Relaxed structures: Ti3MoN2

Films of Ti3MoN2 with (100) faces were cut to different thicknesses. Each has the bulk's composition, and bare surfaces. Indices refer to the conventional cell of the ordered crystal (Imm2). On the tetragonal axes of the simpler crystal in which Ti and Mo aren't told apart, (100) is of the type {100}. The in-plane lattice was held at the bulk's, and all atoms relaxed.

The (100) surface of Ti3MoN2 (Imm2), 4.2 Å film, relaxed in PBE (Quantum ESPRESSO):
12
Lattice="4.191 0 0 0 8.6346 0 0 0 15.0836" pbc="T T F"
N 0 2.146 6.243
N 2.095 4.327 6.201
Ti 2.095 2.292 6.473
Ti 0 4.136 6.542
Ti 2.095 6.356 6.66
Mo 0 0.171 6.763
Mo 2.095 4.489 8.321
Ti 0 2.039 8.423
Ti 2.095 8.453 8.541
Ti 0 6.609 8.611
N 2.095 6.463 8.84
N 0 0.01 8.883

The (100) surface of Ti3MoN2 (Imm2), 6.3 Å film, relaxed in PBE (Quantum ESPRESSO):
18
Lattice="4.191 0 0 0 8.6346 0 0 0 17.1673" pbc="T T F"
N 0 2.211 6.349
N 2.095 4.346 6.359
Mo 0 0.228 6.648
Ti 2.095 2.308 6.605
Ti 2.095 6.333 6.592
Ti 0 4.158 6.666
Ti 0 2.026 8.584
Mo 2.095 4.36 8.584
Ti 0 6.489 8.584
N 2.095 6.455 8.584
Ti 2.095 8.501 8.584
N 0 8.555 8.584
Mo 0 0.228 10.519
Ti 0 4.158 10.501
Ti 2.095 2.308 10.562
Ti 2.095 6.333 10.576
N 0 2.211 10.818
N 2.095 4.346 10.809

The (100) surface of Ti3MoN2 (Imm2), 8.3 Å film, relaxed in PBE (Quantum ESPRESSO):
24
Lattice="4.191 0 0 0 8.6346 0 0 0 19.2509" pbc="T T F"
N 0 2.205 6.343
N 2.095 4.371 6.317
Ti 2.095 2.32 6.606
Ti 0 4.173 6.633
Ti 2.095 6.365 6.593
Mo 0 0.212 6.681
Mo 2.095 4.395 8.538
Ti 0 2.037 8.571
Ti 0 6.514 8.615
N 2.095 6.474 8.595
Ti 2.095 8.493 8.627
N 0 8.566 8.647
Ti 2.095 2.196 10.636
Ti 0 4.176 10.624
N 2.095 4.249 10.604
Mo 0 0.078 10.713
N 0 2.157 10.656
Ti 2.095 6.354 10.68
Mo 2.095 4.53 12.57
Ti 0 6.638 12.645
Ti 2.095 8.49 12.618
Ti 0 2.048 12.658
N 0 0.053 12.934
N 2.095 6.522 12.908
